Relaxed structures: Sr2In2GaPb

In Sr2In2GaPb, one Ga atom in 4 was replaced by Al or Au. All runs used one cell of 24 atoms, in which the atoms and the lattice relaxed.

Al substituting for Ga in Sr2In2GaPb (P3m1), 1 in 4, relaxed in PBE (Quantum ESPRESSO):
{"group": "P3m1", "cell": {"a": 10.012, "c": 8.535}, "sites": [["Al", "1b", "1/3", "2/3", 0.6212], ["Ga", "3d", 0.3334, 0.1667, 0.6211], ["In", "1a", 0, 0, 0.5518], ["In", "1b", "1/3", "2/3", 0.9883], ["In", "3d", 0.0018, 0.5009, 0.5639], ["In", "3d", 0.3345, 0.1673, 0.01], ["Pb", "1a", 0, 0, 0.1323], ["Pb", "3d", 0.003, 0.5015, 0.1221], ["Sr", "1c", "2/3", "1/3", 0.3356], ["Sr", "1c", "2/3", "1/3", 0.8122], ["Sr", "3d", 0.1622, 0.3244, 0.8129], ["Sr", "3d", 0.1693, 0.3386, 0.336]]}

Au substituting for Ga in Sr2In2GaPb (P3m1), 1 in 4, relaxed in PBE (Quantum ESPRESSO):
{"group": "P3m1", "cell": {"a": 10.061, "c": 8.338}, "sites": [["Au", "1a", 0, 0, 0.3951], ["Ga", "3d", 0.0041, 0.502, 0.3823], ["In", "1a", 0, 0, 0.0005], ["In", "1c", "2/3", "1/3", 0.4462], ["In", "3d", 0.1651, 0.3302, 0.4343], ["In", "3d", 0.5011, 0.0021, 0.993], ["Pb", "1c", "2/3", "1/3", 0.8638], ["Pb", "3d", 0.167, 0.3339, 0.8744], ["Sr", "1b", "1/3", "2/3", 0.1838], ["Sr", "1b", "1/3", "2/3", 0.659], ["Sr", "3d", 0.3224, 0.1612, 0.6601], ["Sr", "3d", 0.33, 0.165, 0.193]]}
